Relaxed structures: CaSi3

In CaSi3, one Ca atom in 16 (17-fold site) was replaced by Mg, Sc or Ti. All runs used one cell of 64 atoms, in which the atoms and the lattice relaxed.

CaSi3 (I4/mmm), relaxed in r2SCAN+rVV10:
{"group": "I4/mmm", "cell": {"a": 7.198, "c": 11.327}, "sites": [["Ca", "4d", 0, 0.5, 0.25], ["Ca", "4e", 0, 0, 0.1767], ["Si", "8i", 0, 0.3344, 0], ["Si", "16m", 0.1885, 0.1885, 0.3951]]}

Mg substituting for Ca (17-fold site) in CaSi3 (I4/mmm), 1 in 16, relaxed in r2SCAN:
{"group": "I4mm", "cell": {"a": 10.19, "c": 22.705}, "sites": [["Ca", "2a", 0, 0, 0.4113], ["Ca", "2a", 0, 0, 0.589], ["Ca", "2a", 0, 0, 0.9114], ["Ca", "4b", 0, 0.5, 0.1622], ["Ca", "4b", 0, 0.5, 0.3386], ["Ca", "8c", 0.2472, 0.2472, 0.1253], ["Ca", "8c", 0.2497, 0.2497, 0.3755], ["Mg", "2a", 0, 0, 0.0732], ["Si", "8c", 0.1669, 0.1669, 0.5009], ["Si", "8c", 0.1672, 0.1672, 0.0008], ["Si", "8d", 0, 0.1807, 0.1963], ["Si", "8d", 0, 0.1872, 0.6975], ["Si", "8d", 0, 0.1914, 0.3015], ["Si", "8d", 0, 0.1915, 0.802], ["Si", "8d", 0, 0.3101, 0.5531], ["Si", "8d", 0, 0.311, 0.053], ["Si", "8d", 0, 0.3118, 0.9482], ["Si", "8d", 0, 0.3135, 0.4484], ["Si", "16e", 0.1671, 0.3324, 0.2504]]}

Mg substituting for Ca (17-fold site) in CaSi3 (I4/mmm), 1 in 16, relaxed in PBEsol:
{"group": "I4mm", "cell": {"a": 10.089, "c": 22.259}, "sites": [["Ca", "2a", 0, 0, 0.4132], ["Ca", "2a", 0, 0, 0.5869], ["Ca", "2a", 0, 0, 0.9138], ["Ca", "4b", 0, 0.5, 0.1636], ["Ca", "4b", 0, 0.5, 0.337], ["Ca", "8c", 0.2482, 0.2482, 0.125], ["Ca", "8c", 0.2498, 0.2498, 0.3753], ["Mg", "2a", 0, 0, 0.0768], ["Si", "8c", 0.1656, 0.1656, 0.5005], ["Si", "8c", 0.1661, 0.1661, 0.001], ["Si", "8d", 0, 0.1794, 0.1938], ["Si", "8d", 0, 0.1839, 0.6954], ["Si", "8d", 0, 0.1843, 0.3036], ["Si", "8d", 0, 0.1853, 0.804], ["Si", "8d", 0, 0.3138, 0.9466], ["Si", "8d", 0, 0.3147, 0.555], ["Si", "8d", 0, 0.3166, 0.055], ["Si", "8d", 0, 0.3168, 0.4467], ["Si", "16e", 0.1658, 0.3334, 0.2501]]}

Mg substituting for Ca (17-fold site) in CaSi3 (I4/mmm), 1 in 16, relaxed in r2SCAN+rVV10:
{"group": "I4mm", "cell": {"a": 10.161, "c": 22.594}, "sites": [["Ca", "2a", 0, 0, 0.4115], ["Ca", "2a", 0, 0, 0.5887], ["Ca", "2a", 0, 0, 0.9118], ["Ca", "4b", 0, 0.5, 0.1624], ["Ca", "4b", 0, 0.5, 0.3384], ["Ca", "8c", 0.2475, 0.2475, 0.1253], ["Ca", "8c", 0.2497, 0.2497, 0.3754], ["Mg", "2a", 0, 0, 0.0746], ["Si", "8c", 0.1666, 0.1666, 0.5008], ["Si", "8c", 0.1668, 0.1668, 0.0009], ["Si", "8d", 0, 0.181, 0.1958], ["Si", "8d", 0, 0.187, 0.6971], ["Si", "8d", 0, 0.1902, 0.3018], ["Si", "8d", 0, 0.1904, 0.8023], ["Si", "8d", 0, 0.3109, 0.5534], ["Si", "8d", 0, 0.3119, 0.948], ["Si", "8d", 0, 0.312, 0.0533], ["Si", "8d", 0, 0.3136, 0.4481], ["Si", "16e", 0.1668, 0.3327, 0.2503]]}

Sc substituting for Ca (17-fold site) in CaSi3 (I4/mmm), 1 in 16, relaxed in r2SCAN:
{"group": "I4mm", "cell": {"a": 10.18, "c": 22.568}, "sites": [["Ca", "2a", 0, 0, 0.4117], ["Ca", "2a", 0, 0, 0.5888], ["Ca", "2a", 0, 0, 0.9127], ["Ca", "4b", 0, 0.5, 0.1617], ["Ca", "4b", 0, 0.5, 0.3376], ["Ca", "8c", 0.2496, 0.2496, 0.3753], ["Ca", "8c", 0.2499, 0.2499, 0.625], ["Sc", "2a", 0, 0, 0.0848], ["Si", "8c", 0.1637, 0.1637, 0.002], ["Si", "8c", 0.1684, 0.1684, 0.5012], ["Si", "8d", 0, 0.1865, 0.1945], ["Si", "8d", 0, 0.187, 0.3005], ["Si", "8d", 0, 0.1884, 0.8026], ["Si", "8d", 0, 0.1888, 0.6976], ["Si", "8d", 0, 0.3095, 0.0539], ["Si", "8d", 0, 0.3102, 0.5533], ["Si", "8d", 0, 0.3139, 0.9483], ["Si", "8d", 0, 0.315, 0.4481], ["Si", "16e", 0.167, 0.3325, 0.2493]]}

Sc substituting for Ca (17-fold site) in CaSi3 (I4/mmm), 1 in 16, relaxed in PBEsol:
{"group": "I4mm", "cell": {"a": 10.091, "c": 22.129}, "sites": [["Ca", "2a", 0, 0, 0.4133], ["Ca", "2a", 0, 0, 0.5869], ["Ca", "2a", 0, 0, 0.9141], ["Ca", "4b", 0, 0.5, 0.1633], ["Ca", "4b", 0, 0.5, 0.3365], ["Ca", "8c", 0.2496, 0.2496, 0.3753], ["Ca", "8c", 0.2498, 0.2498, 0.6249], ["Sc", "2a", 0, 0, 0.0842], ["Si", "8c", 0.1621, 0.1621, 0.0021], ["Si", "8c", 0.1675, 0.1675, 0.501], ["Si", "8d", 0, 0.1832, 0.3024], ["Si", "8d", 0, 0.1836, 0.1924], ["Si", "8d", 0, 0.1848, 0.6955], ["Si", "8d", 0, 0.185, 0.8043], ["Si", "8d", 0, 0.3137, 0.0558], ["Si", "8d", 0, 0.314, 0.555], ["Si", "8d", 0, 0.3156, 0.9467], ["Si", "8d", 0, 0.3167, 0.4465], ["Si", "16e", 0.1658, 0.3337, 0.2493]]}

Sc substituting for Ca (17-fold site) in CaSi3 (I4/mmm), 1 in 16, relaxed in r2SCAN+rVV10:
{"group": "I4mm", "cell": {"a": 10.153, "c": 22.465}, "sites": [["Ca", "2a", 0, 0, 0.4119], ["Ca", "2a", 0, 0, 0.5885], ["Ca", "2a", 0, 0, 0.9129], ["Ca", "4b", 0, 0.5, 0.162], ["Ca", "4b", 0, 0.5, 0.3375], ["Ca", "8c", 0.2496, 0.2496, 0.3752], ["Ca", "8c", 0.2498, 0.2498, 0.625], ["Sc", "2a", 0, 0, 0.085], ["Si", "8c", 0.1634, 0.1634, 0.002], ["Si", "8c", 0.1681, 0.1681, 0.5011], ["Si", "8d", 0, 0.1862, 0.1942], ["Si", "8d", 0, 0.1865, 0.3008], ["Si", "8d", 0, 0.1879, 0.8029], ["Si", "8d", 0, 0.1883, 0.6972], ["Si", "8d", 0, 0.3104, 0.0542], ["Si", "8d", 0, 0.3109, 0.5536], ["Si", "8d", 0, 0.314, 0.948], ["Si", "8d", 0, 0.3149, 0.4478], ["Si", "16e", 0.1667, 0.3328, 0.2493]]}

Ti substituting for Ca (17-fold site) in CaSi3 (I4/mmm), 1 in 16, relaxed in r2SCAN:
{"group": "I4mm", "cell": {"a": 10.141, "c": 22.653}, "sites": [["Ca", "2a", 0, 0, 0.4117], ["Ca", "2a", 0, 0, 0.5894], ["Ca", "2a", 0, 0, 0.9118], ["Ca", "4b", 0, 0.5, 0.1623], ["Ca", "4b", 0, 0.5, 0.338], ["Ca", "8c", 0.2474, 0.2474, 0.1252], ["Ca", "8c", 0.2497, 0.2497, 0.3758], ["Si", "8c", 0.1596, 0.1596, 0.0015], ["Si", "8c", 0.1699, 0.1699, 0.5017], ["Si", "8d", 0, 0.1825, 0.1953], ["Si", "8d", 0, 0.1888, 0.3012], ["Si", "8d", 0, 0.1895, 0.6975], ["Si", "8d", 0, 0.1896, 0.8024], ["Si", "8d", 0, 0.3113, 0.554], ["Si", "8d", 0, 0.3122, 0.0536], ["Si", "8d", 0, 0.3153, 0.4487], ["Si", "8d", 0, 0.317, 0.9483], ["Si", "16e", 0.1668, 0.3327, 0.25], ["Ti", "2a", 0, 0, 0.0659]]}

Ti substituting for Ca (17-fold site) in CaSi3 (I4/mmm), 1 in 16, relaxed in PBEsol:
{"group": "I4mm", "cell": {"a": 10.06, "c": 22.13}, "sites": [["Ca", "2a", 0, 0, 0.4132], ["Ca", "2a", 0, 0, 0.5872], ["Ca", "2a", 0, 0, 0.9138], ["Ca", "4b", 0, 0.5, 0.1635], ["Ca", "4b", 0, 0.5, 0.3366], ["Ca", "8c", 0.2493, 0.2493, 0.125], ["Ca", "8c", 0.2495, 0.2495, 0.3756], ["Si", "8c", 0.1586, 0.1586, 0.0029], ["Si", "8c", 0.1687, 0.1687, 0.5017], ["Si", "8d", 0, 0.1813, 0.191], ["Si", "8d", 0, 0.1834, 0.302], ["Si", "8d", 0, 0.1853, 0.6953], ["Si", "8d", 0, 0.1861, 0.8042], ["Si", "8d", 0, 0.3133, 0.5558], ["Si", "8d", 0, 0.314, 0.0564], ["Si", "8d", 0, 0.3165, 0.947], ["Si", "8d", 0, 0.3177, 0.4471], ["Si", "16e", 0.1656, 0.3338, 0.2494], ["Ti", "2a", 0, 0, 0.0739]]}

Ti substituting for Ca (17-fold site) in CaSi3 (I4/mmm), 1 in 16, relaxed in r2SCAN+rVV10:
{"group": "I4mm", "cell": {"a": 10.119, "c": 22.526}, "sites": [["Ca", "2a", 0, 0, 0.4119], ["Ca", "2a", 0, 0, 0.589], ["Ca", "2a", 0, 0, 0.9122], ["Ca", "4b", 0, 0.5, 0.1625], ["Ca", "4b", 0, 0.5, 0.3378], ["Ca", "8c", 0.248, 0.248, 0.1252], ["Ca", "8c", 0.2497, 0.2497, 0.3757], ["Si", "8c", 0.1595, 0.1595, 0.0018], ["Si", "8c", 0.1695, 0.1695, 0.5018], ["Si", "8d", 0, 0.1824, 0.1943], ["Si", "8d", 0, 0.1878, 0.3012], ["Si", "8d", 0, 0.1888, 0.6972], ["Si", "8d", 0, 0.1892, 0.8027], ["Si", "8d", 0, 0.3115, 0.5543], ["Si", "8d", 0, 0.312, 0.0542], ["Si", "8d", 0, 0.3157, 0.4485], ["Si", "8d", 0, 0.3165, 0.9481], ["Si", "16e", 0.1665, 0.333, 0.2498], ["Ti", "2a", 0, 0, 0.0679]]}
